Relaxed structures: In4PSb3

In In4PSb3, every In atom was replaced by Al or Ga. Each began in the structure of In4PSb3, and the atoms and the lattice relaxed within its symmetry.

Al4PSb3 (Pmm2), relaxed in PBE (VASP):
{"group": "Pmm2", "cell": {"a": 4.276, "b": 8.57, "c": 6.024}, "sites": [["Al", "1c", 0.5, 0, 0.5124], ["Al", "1d", 0.5, 0.5, 0.4613], ["Al", "2g", 0, 0.2721, 0.0145], ["P", "1b", 0, 0.5, 0.2506], ["Sb", "1a", 0, 0, 0.2478], ["Sb", "2h", 0.5, 0.2622, 0.7495]]}

Ga4PSb3 (Pmm2), relaxed in PBE (VASP):
{"group": "Pmm2", "cell": {"a": 4.272, "b": 8.564, "c": 6.014}, "sites": [["Ga", "1c", 0.5, 0, 0.5126], ["Ga", "1d", 0.5, 0.5, 0.4633], ["Ga", "2g", 0, 0.2713, 0.0137], ["P", "1b", 0, 0.5, 0.2489], ["Sb", "1a", 0, 0, 0.2489], ["Sb", "2h", 0.5, 0.2611, 0.7494]]}

Ga4PSb3 (Pmm2), relaxed in PBEsol (GPAW):
{"group": "Pmm2", "cell": {"a": 4.215, "b": 8.441, "c": 5.925}, "sites": [["Ga", "1c", 0.5, 0, 0.512], ["Ga", "1d", 0.5, 0.5, 0.4649], ["Ga", "2g", 0, 0.2696, 0.0126], ["P", "1b", 0, 0.5, 0.25], ["Sb", "1a", 0, 0, 0.2489], ["Sb", "2h", 0.5, 0.2609, 0.7495]]}

Ga4PSb3 (Pmm2), held on the lattice of In4PSb3, relaxed in PBE (VASP):
{"group": "Pmm2", "cell": {"a": 4.57, "b": 9.171, "c": 6.445}, "sites": [["Ga", "1c", 0.5, 0, 0.512], ["Ga", "1d", 0.5, 0.5, 0.4682], ["Ga", "2g", 0, 0.2732, 0.0128], ["P", "1b", 0, 0.5, 0.2435], ["Sb", "1a", 0, 0, 0.2521], ["Sb", "2h", 0.5, 0.2594, 0.7493]]}

Ga4PSb3 (Pmm2), held on the lattice of In4PSb3, relaxed in PBEsol (GPAW):
{"group": "Pmm2", "cell": {"a": 4.479, "b": 8.99, "c": 6.318}, "sites": [["Ga", "1c", 0.5, 0, 0.5117], ["Ga", "1d", 0.5, 0.5, 0.4684], ["Ga", "2g", 0, 0.2712, 0.012], ["P", "1b", 0, 0.5, 0.2453], ["Sb", "1a", 0, 0, 0.2516], ["Sb", "2h", 0.5, 0.2596, 0.7496]]}
